Relaxed structures: Sb2SeTe2

In a sheet of Sb2SeTe2, every Sb atom was replaced by Sc, Ga or Bi. Each began in the structure of Sb2SeTe2, and the atoms and the in-plane lattice relaxed within its symmetry.

A sheet of Ga2SeTe2, held on the lattice of Sb2SeTe2, relaxed in PBE (VASP):
5
Lattice="4.2301 0 0 -2.1151 3.6634 0 0 0 20.0323" pbc="T T F"
Te 0 2.442 6.98
Ga 2.115 1.221 8.292
Se 0 0 10.016
Ga 0 2.442 11.741
Te 2.115 1.221 13.052
